Relaxed structures: LuRh2

One point defect at a time was put into LuRh2: Lu-on-Rh antisite; Lu vacancy; N interstitial. The perfect cell has 24 atoms. Its lattice was held, and the atoms relaxed.

LuRh2 (Fd-3m), relaxed in r2SCAN:
{"group": "Fd-3m", "origin": 2, "cell": {"a": 7.414}, "sites": [["Lu", "8b", 0.125, 0.125, 0.625], ["Rh", "16c", 0, 0, 0]]}

LuRh2 (Fd-3m), relaxed in r2SCAN+SOC:
{"group": "Fd-3m", "origin": 2, "cell": {"a": 7.412}, "sites": [["Lu", "8b", 0.125, 0.125, 0.625], ["Rh", "16c", 0, 0, 0]]}

A neutral Lu-on-Rh antisite in LuRh2 (Fd-3m), 24-atom cell, relaxed in r2SCAN:
{"group": "R-3m", "cell": {"a": 10.485, "c": 12.842}, "sites": [["Lu", "3a", 0, 0, 0], ["Lu", "6c", 0, 0, 0.378], ["Lu", "18h", 0.0122, 0.5061, 0.3757], ["Rh", "9e", 0, 0.5, 0], ["Rh", "18g", 0, 0.2483, 0.5], ["Rh", "18h", 0.0857, 0.1714, 0.1659]]}

A neutral Lu-on-Rh antisite in LuRh2 (Fd-3m), 24-atom cell, relaxed in PBEsol:
{"group": "R-3m", "cell": {"a": 10.423, "c": 12.765}, "sites": [["Lu", "3a", 0, 0, 0], ["Lu", "6c", 0, 0, 0.378], ["Lu", "18h", 0.0118, 0.5059, 0.3756], ["Rh", "9e", 0, 0.5, 0], ["Rh", "18g", 0, 0.2484, 0.5], ["Rh", "18h", 0.0854, 0.1708, 0.1667]]}

A neutral Lu vacancy in LuRh2 (Fd-3m), 24-atom cell, relaxed in r2SCAN:
{"group": "P-43m", "cell": {"a": 7.414}, "sites": [["Lu", "3d", 0, 0, 0.5], ["Lu", "4e", 0.2802, 0.2802, 0.2802], ["Rh", "4e", 0.1228, 0.1228, 0.8772], ["Rh", "12i", 0.1196, 0.3705, 0.6295]]}

A neutral Lu vacancy in LuRh2 (Fd-3m), 24-atom cell, relaxed in PBEsol:
{"group": "P-43m", "cell": {"a": 7.37}, "sites": [["Lu", "3d", 0, 0, 0.5], ["Lu", "4e", 0.2771, 0.2771, 0.2771], ["Rh", "4e", 0.1231, 0.1231, 0.8769], ["Rh", "12i", 0.1202, 0.371, 0.629]]}

A neutral N interstitial in LuRh2 (Fd-3m), 24-atom cell, relaxed in r2SCAN:
{"group": "R3m", "cell": {"a": 10.485, "c": 12.842}, "sites": [["Lu", "3a", 0, 0, 0.5359], ["Lu", "3a", 0, 0, 0.7685], ["Lu", "9b", 0.1688, 0.3375, 0.836], ["Lu", "9b", 0.17, 0.34, 0.0865], ["N", "3a", 0, 0, 0.3722], ["Rh", "3a", 0, 0, 0.1252], ["Rh", "9b", 0.0888, 0.1777, 0.2918], ["Rh", "9b", 0.1672, 0.0836, 0.9656], ["Rh", "9b", 0.1714, 0.3428, 0.4629], ["Rh", "18c", 0.0019, 0.2516, 0.6283]]}

A neutral N interstitial in LuRh2 (Fd-3m), 24-atom cell, relaxed in PBEsol:
{"group": "R3m", "cell": {"a": 10.423, "c": 12.765}, "sites": [["Lu", "3a", 0, 0, 0.5357], ["Lu", "3a", 0, 0, 0.7678], ["Lu", "9b", 0.1685, 0.337, 0.8361], ["Lu", "9b", 0.1701, 0.3402, 0.0866], ["N", "3a", 0, 0, 0.3718], ["Rh", "3a", 0, 0, 0.125], ["Rh", "9b", 0.0887, 0.1774, 0.2913], ["Rh", "9b", 0.1671, 0.0835, 0.9652], ["Rh", "9b", 0.1707, 0.3415, 0.4632], ["Rh", "18c", 0.0018, 0.2515, 0.6288]]}

A neutral N interstitial in LuRh2 (Fd-3m), 24-atom cell, relaxed in r2SCAN+SOC:
{"group": "R3m", "cell": {"a": 10.482, "c": 12.837}, "sites": [["Lu", "3a", 0, 0, 0.5358], ["Lu", "3a", 0, 0, 0.7683], ["Lu", "9b", 0.1687, 0.3374, 0.836], ["Lu", "9b", 0.17, 0.3399, 0.0865], ["N", "3a", 0, 0, 0.3723], ["Rh", "3a", 0, 0, 0.1252], ["Rh", "9b", 0.0888, 0.1776, 0.2917], ["Rh", "9b", 0.1671, 0.0836, 0.9656], ["Rh", "9b", 0.1714, 0.3428, 0.4629], ["Rh", "18c", 0.002, 0.2515, 0.6283]]}
